Relaxed structures: ZrTa4C5

The amount of B in ZrTa4C5 was varied, by putting it in place of one C atom (site 3 of 3) in cells of 40 and 10 atoms. In each cell the atoms and the lattice relaxed.

B substituting for C (site 3 of 3) in ZrTa4C5 (R-3m), 5% B, relaxed in PBEsol (VASP):
{"group": "R-3m", "cell": {"a": 6.351, "c": 38.894}, "sites": [["B", "3a", 0, 0, 0], ["C", "6c", 0, 0, 0.2026], ["C", "6c", 0, 0, 0.3992], ["C", "9e", 0, 0.5, 0], ["C", "18h", 0.0001, 0.5, 0.7973], ["C", "18h", 0.0004, 0.5002, 0.3989], ["Ta", "6c", 0, 0, 0.0984], ["Ta", "6c", 0, 0, 0.3002], ["Ta", "18h", 0.0008, 0.5004, 0.9015], ["Ta", "18h", 0.0024, 0.5012, 0.3001], ["Zr", "3b", 0, 0, 0.5], ["Zr", "9d", 0, 0.5, 0.5]]}

B substituting for C (site 3 of 3) in ZrTa4C5 (R-3m), 20% B, relaxed in PBEsol (VASP):
10
Lattice="3.1858 0 0 1.5929 2.759 0 -1.5929 -0.9197 13.0417" pbc="T T T"
B 0 0 0
Ta 3.186 1.839 1.328
C 1.593 0.92 2.595
Ta 0 0 3.88
C 3.186 1.839 5.12
Zr 1.593 0.92 6.521
C 0 0 7.922
Ta 3.186 1.839 9.162
C 1.593 0.92 10.447
Ta 0 0 11.713
